Relaxed structures: SrSbAsO6

In SrSbAsO6, every As atom was replaced by P or Bi. Each began in the structure of SrSbAsO6, and the atoms and the lattice relaxed within its symmetry.

SrSbAsO6 (P312), relaxed in optPBE-vdW (VASP):
{"group": "P312", "cell": {"a": 5.178, "c": 5.435}, "sites": [["As", "1b", 0, 0, 0.5], ["O", "6l", 0.314, 0.0369, 0.2989], ["Sb", "1f", "2/3", "1/3", 0.5], ["Sr", "1c", "1/3", "2/3", 0]]}

SrSbAsO6 (P312), relaxed in AM05 (Quantum ESPRESSO):
{"group": "P312", "cell": {"a": 5.131, "c": 5.433}, "sites": [["As", "1b", 0, 0, 0.5], ["O", "6l", 0.3143, 0.036, 0.2999], ["Sb", "1f", "2/3", "1/3", 0.5], ["Sr", "1c", "1/3", "2/3", 0]]}

SrSbAsO6 (P312), relaxed in LAK (VASP):
{"group": "P312", "cell": {"a": 5.118, "c": 5.419}, "sites": [["As", "1b", 0, 0, 0.5], ["O", "6l", 0.3136, 0.0373, 0.3028], ["Sb", "1f", "2/3", "1/3", 0.5], ["Sr", "1c", "1/3", "2/3", 0]]}

SrSbPO6 (P312), relaxed in PBEsol (VASP):
{"group": "P312", "cell": {"a": 4.966, "c": 5.361}, "sites": [["O", "6l", 0.2942, 0.0263, 0.3091], ["P", "1b", 0, 0, 0.5], ["Sb", "1f", "2/3", "1/3", 0.5], ["Sr", "1c", "1/3", "2/3", 0]]}

SrSbPO6 (P312), relaxed in optPBE-vdW (VASP):
{"group": "P312", "cell": {"a": 5.024, "c": 5.4}, "sites": [["O", "6l", 0.2944, 0.0273, 0.3087], ["P", "1b", 0, 0, 0.5], ["Sb", "1f", "2/3", "1/3", 0.5], ["Sr", "1c", "1/3", "2/3", 0]]}

SrSbPO6 (P312), relaxed in AM05 (Quantum ESPRESSO):
{"group": "P312", "cell": {"a": 4.978, "c": 5.388}, "sites": [["O", "6l", 0.2942, 0.0264, 0.3096], ["P", "1b", 0, 0, 0.5], ["Sb", "1f", "2/3", "1/3", 0.5], ["Sr", "1c", "1/3", "2/3", 0]]}

SrSbPO6 (P312), relaxed in LAK (VASP):
{"group": "P312", "cell": {"a": 4.97, "c": 5.395}, "sites": [["O", "6l", 0.2953, 0.028, 0.312], ["P", "1b", 0, 0, 0.5], ["Sb", "1f", "2/3", "1/3", 0.5], ["Sr", "1c", "1/3", "2/3", 0]]}

SrSbBiO6 (P312), relaxed in r2SCAN (our DFT code):
{"group": "P312", "cell": {"a": 5.434, "c": 5.375}, "sites": [["Bi", "1b", 0, 0, 0.5], ["O", "6l", 0.3482, 0.0479, 0.2892], ["Sb", "1f", "2/3", "1/3", 0.5], ["Sr", "1c", "1/3", "2/3", 0]]}

SrSbBiO6 (P312), relaxed in PBEsol+D4 (our DFT code):
{"group": "P312", "cell": {"a": 5.425, "c": 5.282}, "sites": [["Bi", "1b", 0, 0, 0.5], ["O", "6l", 0.3479, 0.0468, 0.284], ["Sb", "1f", "2/3", "1/3", 0.5], ["Sr", "1c", "1/3", "2/3", 0]]}

SrSbBiO6 (P312), relaxed in optPBE-vdW (VASP):
{"group": "P312", "cell": {"a": 5.525, "c": 5.388}, "sites": [["Bi", "1b", 0, 0, 0.5], ["O", "6l", 0.349, 0.0481, 0.2852], ["Sb", "1f", "2/3", "1/3", 0.5], ["Sr", "1c", "1/3", "2/3", 0]]}

SrSbBiO6 (P312), relaxed in AM05 (Quantum ESPRESSO):
{"group": "P312", "cell": {"a": 5.454, "c": 5.403}, "sites": [["Bi", "1b", 0, 0, 0.5], ["O", "6l", 0.3476, 0.0469, 0.2875], ["Sb", "1f", "2/3", "1/3", 0.5], ["Sr", "1c", "1/3", "2/3", 0]]}

SrSbBiO6 (P312), relaxed in LAK (VASP):
{"group": "P312", "cell": {"a": 5.48, "c": 5.362}, "sites": [["Bi", "1b", 0, 0, 0.5], ["O", "6l", 0.3497, 0.0489, 0.2889], ["Sb", "1f", "2/3", "1/3", 0.5], ["Sr", "1c", "1/3", "2/3", 0]]}

SrSbPO6 (P312), held on the lattice of SrSbAsO6, relaxed in r2SCAN (our DFT code):
{"group": "P312", "cell": {"a": 5.089, "c": 5.42}, "sites": [["O", "6l", 0.2952, 0.0316, 0.3129], ["P", "1b", 0, 0, 0.5], ["Sb", "1f", "2/3", "1/3", 0.5], ["Sr", "1c", "1/3", "2/3", 0]]}

SrSbPO6 (P312), held on the lattice of SrSbAsO6, relaxed in PBEsol (VASP):
{"group": "P312", "cell": {"a": 5.11, "c": 5.399}, "sites": [["O", "6l", 0.294, 0.0308, 0.3107], ["P", "1b", 0, 0, 0.5], ["Sb", "1f", "2/3", "1/3", 0.5], ["Sr", "1c", "1/3", "2/3", 0]]}

SrSbPO6 (P312), held on the lattice of SrSbAsO6, relaxed in optPBE-vdW (VASP):
{"group": "P312", "cell": {"a": 5.178, "c": 5.436}, "sites": [["O", "6l", 0.294, 0.0315, 0.31], ["P", "1b", 0, 0, 0.5], ["Sb", "1f", "2/3", "1/3", 0.5], ["Sr", "1c", "1/3", "2/3", 0]]}

SrSbPO6 (P312), held on the lattice of SrSbAsO6, relaxed in AM05 (Quantum ESPRESSO):
{"group": "P312", "cell": {"a": 5.131, "c": 5.433}, "sites": [["O", "6l", 0.2937, 0.031, 0.3113], ["P", "1b", 0, 0, 0.5], ["Sb", "1f", "2/3", "1/3", 0.5], ["Sr", "1c", "1/3", "2/3", 0]]}

SrSbPO6 (P312), held on the lattice of SrSbAsO6, relaxed in LAK (VASP):
{"group": "P312", "cell": {"a": 5.118, "c": 5.419}, "sites": [["O", "6l", 0.2952, 0.0327, 0.313], ["P", "1b", 0, 0, 0.5], ["Sb", "1f", "2/3", "1/3", 0.5], ["Sr", "1c", "1/3", "2/3", 0]]}
